Relaxed structures: In4Al2P3As3

In In4Al2P3As3, one P atom in 6 (site 2 of 3) was replaced by S or Sn. All runs used one cell of 24 atoms, in which the atoms and the lattice relaxed.

In4Al2P3As3 (Pmm2), relaxed in r2SCAN+D3(BJ)+SOC:
{"group": "Pmm2", "cell": {"a": 4.11, "b": 4.128, "c": 17.519}, "sites": [["Al", "1d", 0.5, 0.5, 0.2499], ["Al", "1d", 0.5, 0.5, 0.5746], ["As", "1b", 0, 0.5, 0.8326], ["As", "1c", 0.5, 0, 0.3263], ["As", "1c", 0.5, 0, 0.651], ["In", "1a", 0, 0, 0.0929], ["In", "1a", 0, 0, 0.4176], ["In", "1a", 0, 0, 0.7425], ["In", "1d", 0.5, 0.5, 0.9233], ["P", "1b", 0, 0.5, 0.1784], ["P", "1b", 0, 0.5, 0.5031], ["P", "1c", 0.5, 0, 0.0079]]}

S substituting for P (site 2 of 3) in In4Al2P3As3 (Pmm2), 1 in 6, relaxed in r2SCAN:
24
Lattice="-4.1685 4.153 0 -4.1685 -4.153 0 4.1685 0 17.5696" pbc="T T T"
P -4.169 0 0.159
P 0 0 0.159
In -6.253 -0.078 1.604
In -2.084 0.078 1.604
S -2.084 -2.077 3.178
P -2.084 2.077 3.179
Al -4.193 -2.077 4.401
Al -4.144 2.077 4.401
As -4.169 0 5.725
As 0 0 5.725
In -6.253 -0.004 7.34
In -2.084 0.004 7.34
P -2.084 -2.077 8.841
P -2.084 2.077 8.841
Al -0.001 -2.077 10.086
Al 0.001 2.077 10.086
As -4.169 0 11.432
As 0 0 11.432
In -2.084 -0.006 13.03
In 2.084 0.006 13.03
As -2.084 -2.077 14.64
As -2.084 2.077 14.622
In 0.008 -2.077 16.206
In -0.008 2.077 16.206

S substituting for P (site 2 of 3) in In4Al2P3As3 (Pmm2), 1 in 6, relaxed in PBEsol:
24
Lattice="-4.1583 4.1421 0 -4.1583 -4.1421 0 4.1583 0 17.4768" pbc="T T T"
P -4.158 0 0.159
P 0 0 0.159
In -6.237 -0.08 1.595
In -2.079 0.08 1.595
S -2.079 -2.071 3.144
P -2.079 2.071 3.162
Al -4.176 -2.071 4.371
Al -4.141 2.071 4.371
As -4.158 0 5.697
As 0 0 5.697
In -6.237 -0.007 7.303
In -2.079 0.007 7.303
P -2.079 -2.071 8.788
P -2.079 2.071 8.794
Al -0.003 -2.071 10.029
Al 0.003 2.071 10.029
As -4.158 0 11.375
As 0 0 11.375
In -2.079 -0.004 12.965
In 2.079 0.004 12.965
As -2.079 -2.071 14.565
As -2.079 2.071 14.553
In 0.004 -2.071 16.127
In -0.004 2.071 16.127

S substituting for P (site 2 of 3) in In4Al2P3As3 (Pmm2), 1 in 6, relaxed in r2SCAN+D3(BJ)+SOC:
24
Lattice="-4.1506 4.129 0 -4.1506 -4.129 0 4.1506 0 17.4661" pbc="T T T"
P -4.151 0 0.162
P 0 0 0.162
In -6.226 -0.08 1.594
In -2.075 0.08 1.594
S -2.075 -2.065 3.154
P -2.075 2.065 3.162
Al -4.172 -2.065 4.37
Al -4.129 2.065 4.37
As -4.151 0 5.689
As 0 0 5.689
In -6.226 -0.005 7.294
In -2.075 0.005 7.294
P -2.075 -2.065 8.788
P -2.075 2.065 8.789
Al -0.001 -2.065 10.024
Al 0.001 2.065 10.024
As -4.151 0 11.366
As 0 0 11.366
In -2.075 -0.005 12.954
In 2.075 0.005 12.954
As -2.075 2.065 14.542
As -2.075 -2.065 14.556
In 0.005 -2.065 16.114
In -0.005 2.065 16.114

Sn substituting for P (site 2 of 3) in In4Al2P3As3 (Pmm2), 1 in 6, relaxed in r2SCAN:
24
Lattice="-4.1693 4.147 0 -4.1693 -4.147 0 4.1693 0 17.9806" pbc="T T T"
P -4.169 0 0.003
P 0 0 0.003
In -6.254 -0.056 1.504
In -2.085 0.056 1.504
P -2.085 2.073 3.181
Sn -2.085 -2.073 3.265
Al -4.331 -2.073 4.632
Al -4.007 2.073 4.632
As -4.169 0 6.002
As 0 0 6.002
In -6.254 0.049 7.616
In -2.085 -0.049 7.616
P -2.085 2.073 9.082
P -2.085 -2.073 9.169
Al 0.022 -2.073 10.37
Al -0.022 2.073 10.37
As -4.169 0 11.716
As 0 0 11.716
In -2.085 -0.026 13.313
In 2.085 0.026 13.313
As -2.085 -2.073 14.94
As -2.085 2.073 14.862
In 0.039 -2.073 16.487
In -0.039 2.073 16.487

Sn substituting for P (site 2 of 3) in In4Al2P3As3 (Pmm2), 1 in 6, relaxed in PBEsol:
24
Lattice="-4.1574 4.1324 0 -4.1574 -4.1324 0 4.1574 0 17.8997" pbc="T T T"
P -4.157 0 0.009
P 0 0 0.009
In -6.236 -0.053 1.497
In -2.079 0.053 1.497
P -2.079 2.066 3.149
Sn -2.079 -2.066 3.256
Al -4.328 -2.066 4.604
Al -3.987 2.066 4.604
As -4.157 0 5.974
As 0 0 5.974
In -2.079 -0.056 7.581
In -6.236 0.056 7.581
P -2.079 2.066 9.028
P -2.079 -2.066 9.132
Al 0.028 -2.066 10.318
Al -0.028 2.066 10.318
As -4.157 0 11.668
As 0 0 11.668
In -2.079 -0.031 13.256
In 2.079 0.031 13.256
As -2.079 2.066 14.796
As -2.079 -2.066 14.884
In 0.043 -2.066 16.42
In -0.043 2.066 16.42

Sn substituting for P (site 2 of 3) in In4Al2P3As3 (Pmm2), 1 in 6, relaxed in r2SCAN+D3(BJ)+SOC:
24
Lattice="-4.1565 4.1244 0 -4.1565 -4.1244 0 4.1565 0 17.8676" pbc="T T T"
P -4.156 0 0.01
P 0 0 0.01
In -6.235 -0.062 1.498
In -2.078 0.062 1.498
P -2.078 2.062 3.166
Sn -2.078 -2.062 3.251
Al -4.316 -2.062 4.598
Al -3.997 2.062 4.598
As -4.156 0 5.964
As 0 0 5.964
In -2.078 -0.05 7.563
In -6.235 0.05 7.563
P -2.078 2.062 9.021
P -2.078 -2.062 9.113
Al 0.024 -2.062 10.3
Al -0.024 2.062 10.3
As -4.156 0 11.642
As 0 0 11.642
In -2.078 -0.029 13.227
In 2.078 0.029 13.227
As -2.078 2.062 14.769
As -2.078 -2.062 14.851
In 0.041 -2.062 16.384
In -0.041 2.062 16.384
